Computed properties of La3YGe2I4 (Pm)

This crystal was derived from La2GeI2 (R-3m) by replacing 25% of the La by Y in an ordered pattern.

The geometry is from PBE+D3(BJ) (our DFT code, 420 eV cutoff) under symmetry constraints. Single-point runs followed with the hybrid PBEsol0 (VASP).

Computing times, on virtual CPUs of a shared Intel Xeon (Granite Rapids) server
Method | k-points | One run
PBE+D3(BJ) (our DFT code) | 5×3×2 | 2.4 min on 1 CPU
PBEsol0 (VASP) | 3×2×1 | not given
One run is the wall time to compute the 10-atom cell from scratch, at fixed geometry with those k-points, plus any analysis of its bands, orbitals and charges, which differs between methods.

The PBEsol0 k-mesh misses a band edge, which was reached by a step of 0.42 eV along the PBE+D3(BJ) bands. Spin-orbit coupling is left out of the properties listed below, though the crystal holds I. The formation energy's elemental references include the I2 molecule.

data_La3YGe2I4
_symmetry_space_group_name_H-M 'Pm'
_symmetry_Int_Tables_number 6
_cell_length_a 7.569
_cell_length_b 4.385
_cell_length_c 10.93
_cell_angle_alpha 90
_cell_angle_beta 103.32
_cell_angle_gamma 90
loop_
_atom_site_label
_atom_site_fract_x
_atom_site_fract_y
_atom_site_fract_z
Ge1 0.9991 0 0.0049
Ge2 0.5049 0.5 0.0047
I1 0.2152 0 0.6524
I2 0.7178 0.5 0.6481
I3 0.799 0 0.3373
I4 0.261 0.5 0.3465
Y1 0.8833 0.5 0.1491
La1 0.3893 0 0.1637
La2 0.1152 0.5 0.8492
La3 0.6152 0 0.8441

Band gap (eV): PBE+D3(BJ) gives 0.25, PBEsol0 gives 1.28
Formation energy (eV/atom): PBE+D3(BJ) gives −1.456
Volume per atom (Å³): PBE+D3(BJ) gives 35.30
Bulk modulus (GPa): PBE+D3(BJ) gives 25

The PBE+D3(BJ) gap is so narrow that the bands may be crossed or inverted. The machine-learned potential PET-OMAD-S+D3(BJ) disagrees on the volume per atom, giving 32.56 Å³.

At 0 K, PBE+D3(BJ) finds no imaginary vibration at the zone centre. Its PBE+D3(BJ) energy of mixing from La2GeI2 and Y2GeI2 in the R-3m structure is +6 meV/atom.